Computed properties of In6TeSSe4 (Cm)

The starting structure is that of InSe (C2/m), with 1/6 of the Se replaced by Te and 1/6 of the Se replaced by S in one ordered arrangement.

We optimised the atoms and lattice with plane-wave PBE+D3(BJ) in Quantum ESPRESSO, keeping the symmetry. We then ran the hybrid HSE06@PBE (GPAW) on the result. For comparison we relaxed it with the machine-learned potential SevenNet-l3i5+D3(BJ).

Computing times, on virtual CPUs of a shared server
Method | k-points | One run
PBE+D3(BJ) (Quantum ESPRESSO) | 6×6×2 | 5 min on 8 CPUs
HSE06@PBE (GPAW) | 4×4×1 | not given
SevenNet-l3i5+D3(BJ) | n/a | under 1 s on 1 CPU
One run is the wall time to compute the 12-atom cell from scratch, at fixed geometry with those k-points, plus any analysis of its bands, orbitals and charges, which differs between methods.

The HSE06@PBE k-mesh misses a band edge, which was reached by a step of 0.37 eV along the PBE+D3(BJ) bands. Spin-orbit coupling is left out of the properties listed below, though the crystal holds Te. The formation energy's elemental references include the S8 molecule.

Property | PBE+D3(BJ) | HSE06@PBE | SevenNet-l3i5+D3(BJ)
Band gap (eV) | 0.63 | 1.15 | n/a
Formation energy (eV/atom) | −0.457 | n/a | −0.466
Volume per atom (Å³) | 26.29 | n/a | 27.03
Bulk modulus (GPa) | n/a | n/a | 25

In PBE+D3(BJ) the gap is indirect; the conduction edge is mainly In s and Se p.

At 0 K, SevenNet-l3i5+D3(BJ) finds no imaginary vibration in a supercell of 48 atoms.

The crystal is monoclinic (Cm). Its primitive cell in extended XYZ format, in Å:
12
Lattice="-4.9199 -3.921 -0.0011 -6.2912 -0.0002 -0.0011 4.5288 1.584 -12.7899" pbc="T T T"
S -3.343 -1.169 -1.465
Se -3.299 -1.154 -11.341
Se -0.257 -0.09 -10.219
Se -1.88 -0.658 -5.657
Se -6.401 -2.239 -2.582
In -6.861 -2.4 -8.823
In -1.315 -0.46 -0.028
In -8.416 -2.944 -4.207
In 1.74 0.609 -8.554
In -9.855 -3.447 -0.169
In 0.15 0.052 -4.035
Te -4.886 -1.709 -6.885